Relaxed structures: Zr2NiZnAl2

Films of Zr2NiZnAl2 with (010) faces were cut to different thicknesses. Each has the bulk's composition, and bare surfaces. Indices refer to the conventional cell of the ordered crystal (C2/m). The in-plane lattice was held at the bulk's, and all atoms relaxed.

The (010) surface of Zr2NiZnAl2 (C2/m), 3.8 Å film, relaxed in PBEsol (Quantum ESPRESSO):
12
Lattice="5.2385 0.0027 0 -0.3401 9.8818 0 0 0 14.9051" pbc="T T F"
Al 3.941 0.752 6.055
Al 0.958 9.133 6.055
Zn -0.17 4.941 6.665
Zr 1.253 2.212 6.828
Zr 3.645 7.672 6.828
Ni 2.449 4.942 7.002
Ni 2.619 0.001 7.903
Zr 3.815 2.731 8.077
Zr 1.083 7.153 8.077
Zn 0 0 8.24
Al 1.128 4.192 8.85
Al 3.771 5.693 8.85

The (010) surface of Zr2NiZnAl2 (C2/m), 5.7 Å film, relaxed in PBEsol (Quantum ESPRESSO):
18
Lattice="5.2385 0.0027 0 -0.3401 9.8818 0 0 0 16.8101" pbc="T T F"
Al 3.746 0.782 6.302
Al 1.152 9.103 6.302
Zn -0.17 4.941 6.381
Ni 2.449 4.942 6.65
Zr 1.145 2.063 6.763
Zr 3.754 7.822 6.763
Zn 0 0 8.405
Ni 2.619 0.001 8.405
Zr 3.714 2.795 8.405
Al 1.139 4.187 8.405
Al 3.76 5.698 8.405
Zr 1.184 7.089 8.405
Zr 1.145 2.063 10.047
Zr 3.754 7.822 10.047
Ni 2.449 4.942 10.16
Zn -0.17 4.941 10.429
Al 3.746 0.782 10.508
Al 1.152 9.103 10.508

The (010) surface of Zr2NiZnAl2 (C2/m), 7.6 Å film, relaxed in PBEsol (Quantum ESPRESSO):
24
Lattice="5.2385 0.0027 0 -0.3401 9.8818 0 0 0 18.7152" pbc="T T F"
Al 4.096 0.823 6.223
Al 0.802 9.062 6.223
Zn -0.17 4.941 6.564
Ni 2.449 4.942 6.745
Zr 1.448 2.075 6.78
Zr 3.451 7.81 6.78
Ni 2.619 0.001 8.08
Zr 3.982 2.91 8.284
Zr 0.916 6.974 8.284
Zn 0 0 8.375
Al 1.391 4.102 8.617
Al 3.507 5.782 8.617
Al 3.677 0.841 10.098
Al 1.221 9.043 10.098
Zn -0.17 4.941 10.34
Zr 1.086 2.034 10.431
Zr 3.812 7.851 10.431
Ni 2.449 4.942 10.635
Zr 3.621 2.869 11.935
Zr 1.278 7.015 11.935
Ni 2.619 0.001 11.97
Zn 0 0 12.151
Al 0.972 4.121 12.492
Al 3.926 5.764 12.492
